Relaxed structures: MgZnO2

The crystal structure of MgZnO2 was changed from C2/m to R-3m or P3m1. The composition was held, and the atoms and the lattice relaxed within each structure's symmetry.

MgZnO2 (C2/m), relaxed in r2SCAN+D4 (VASP):
{"group": "C2/m", "cell": {"a": 5.184, "b": 8.954, "c": 5.184, "beta": 109.8}, "sites": [["Mg", "2a", 0, 0, 0], ["Mg", "4h", 0, 0.1682, 0.5], ["O", "4i", 0.2403, 0, 0.7499], ["O", "8j", 0.2462, 0.1667, 0.254], ["Zn", "2d", 0, 0.5, 0.5], ["Zn", "4g", 0, 0.3348, 0]]}

MgZnO2 (C2/m), relaxed in LDA (SIESTA):
{"group": "C2/m", "cell": {"a": 5.13, "b": 8.907, "c": 5.139, "beta": 109.53}, "sites": [["Mg", "2a", 0, 0, 0], ["Mg", "4h", 0, 0.1686, 0.5], ["O", "4i", 0.2438, 0, 0.7488], ["O", "8j", 0.2479, 0.1667, 0.252], ["Zn", "2d", 0, 0.5, 0.5], ["Zn", "4g", 0, 0.3352, 0]]}

MgZnO2 (P3m1), relaxed in LDA (SIESTA):
{"group": "P3m1", "cell": {"a": 3.245, "c": 5.029}, "sites": [["Mg", "1b", "1/3", "2/3", 0.4944], ["O", "1b", "1/3", "2/3", 0.887], ["O", "1c", "2/3", "1/3", 0.3902], ["Zn", "1c", "2/3", "1/3", 0.0004]]}
